Cubic In4PTe3 from first principles

In4PTe3 was modelled from InTe (Fm-3m) by replacing 25% of the Te by P in an ordered pattern.

r2SCAN: meta-GGA DFT (VASP), gave the structure
PBEsol: plane-wave DFT (Quantum ESPRESSO), relaxed for itself
PET-OMAD-S: machine-learned potential, relaxed for itself
TM: meta-GGA DFT (VASP), relaxed for itself

Computing times, on virtual CPUs of a shared Intel Xeon server
Method | k-points | One run
r2SCAN (VASP) | 6×6×6 | not given
PBEsol (Quantum ESPRESSO) | 6×6×6 | 3.4 min on 2 CPUs
TM (VASP) | 6×6×6 | not given
SCAN (VASP) | 6×6×6 | not given
HSE06 (VASP) | 6×6×6 | not given
PET-OMAD-S | n/a | under 1 s on 1 CPU
One run is the wall time to compute the 8-atom cell from scratch, at fixed geometry with those k-points, plus any analysis of its bands, orbitals and charges, which differs between methods. HSE06 (VASP) takes its exact exchange from every second k-point along each axis.

A machine-learned potential finds that this structure, once disturbed, distorts and gains at least 39 meV per atom. The formation energy's elemental references include orthorhombic P. TM is Tao and Mo's meta-GGA, which comes from an expansion of the density matrix. The density of states is a broadened average over interpolated bands, and can be 20% or more from the value at the Fermi level itself.

The crystal is cubic (Pm-3m). Its primitive cell in extended XYZ format, in Å:
8
Lattice="-6.0638 0 0 0 0 6.0638 0 6.0638 0" pbc="T T T"
In 0 0 0
In 0 3.032 3.032
In -3.032 3.032 0
In -3.032 0 3.032
P -3.032 3.032 3.032
Te -3.032 0 0
Te 0 0 3.032
Te 0 3.032 0

At 0 K, PBEsol finds it unstable, with imaginary vibration at the zone centre (down to 62i cm⁻¹).

Property | r2SCAN | PBEsol | PET-OMAD-S | TM
Formation energy (eV/atom) | −0.234 | −0.151 | −0.158 | −0.145
Volume per atom (Å³) | 27.87 | 26.91 | 26.95 | 26.85
Bulk modulus (GPa) | n/a | 55 | 53 | n/a
Density of states within 0.4 eV of E_F (states/eV per atom) | 0.32 | 0.32 | n/a | 0.32
Shear modulus (GPa) | n/a | 24 | 23 | n/a
Debye temperature from elasticity (K) | n/a | 211 | 206 | n/a

It has no band gap in r2SCAN. It has none in HSE06 either.